Computed properties of Ca6La3AlGa2N3 (C2/m)

This crystal was built from Ca2LaAlN (P4/mmm) by replacing 66.7% of the Al by Ga in an ordered pattern.

We optimised the atoms and lattice with plane-wave PBEsol, keeping the symmetry. For comparison we relaxed it with the hybrid HSE06 and the machine-learned potential PET-MAD-S 1.6.

Computing times, on virtual CPUs of a shared AMD EPYC server
Method | k-points | One run
PBEsol | 5×5×4 | 82 s on 1 CPU
r2SCAN | 5×5×4 | 70 s on 1 CPU
HSE06 | 5×5×4 | 98 s on 8 CPUs
PET-MAD-S 1.6 | n/a | under 1 s on 1 CPU
One run is the wall time to compute the 15-atom cell from scratch, at fixed geometry with those k-points, plus any analysis of its bands, orbitals and charges, which differs between methods.

HSE06 tends to make a metal's bands too wide and its moments too large, so a GGA is often nearer to measurement. The density of states is a broadened average over interpolated bands, and can be 20% or more from the value at the Fermi level itself. The k-mesh alone can make changes of about 3% in the density of states, so its trend here is hardly resolved.

Method | Formation energy (eV/atom) | Volume per atom (Å³) | Density of states within 0.4 eV of E_F (states/eV per atom)
PBEsol | −0.727 | 23.23 | 0.80
HSE06 | −0.699 | 24.32 | 0.60
PET-MAD-S 1.6 | −0.853 | 23.94 | n/a

It has no band gap in PBEsol. It has none in HSE06 either.

At 0 K, r2SCAN in a DFT program finds no imaginary vibration at the zone centre, though PET-MAD-S 1.6 finds a vibration that is very soft or unstable.

The crystal is monoclinic (C2/m). Its primitive cell in extended XYZ format, in Å:
15
Lattice="4.8052 -4.8052 0 -4.8078 -0.0026 -5.0249 4.8108 4.8108 -5.0254" pbc="T T T"
N 4.808 0.003 -7.538
N -0.003 -0.003 -2.511
N 0.004 0.004 -7.539
Al 2.403 -2.402 -5.025
Ga 2.394 2.394 -5.024
Ga -2.394 -2.394 -5.027
Ca -0.006 -2.409 -2.533
Ca 4.807 -2.401 -2.513
Ca 0.006 2.41 -7.517
Ca -2.409 -0.006 -2.533
Ca 2.404 0.001 -2.513
Ca 2.41 0.006 -7.517
La 4.775 4.775 -5.034
La 0 0 -5.025
La 4.844 0.038 -5.017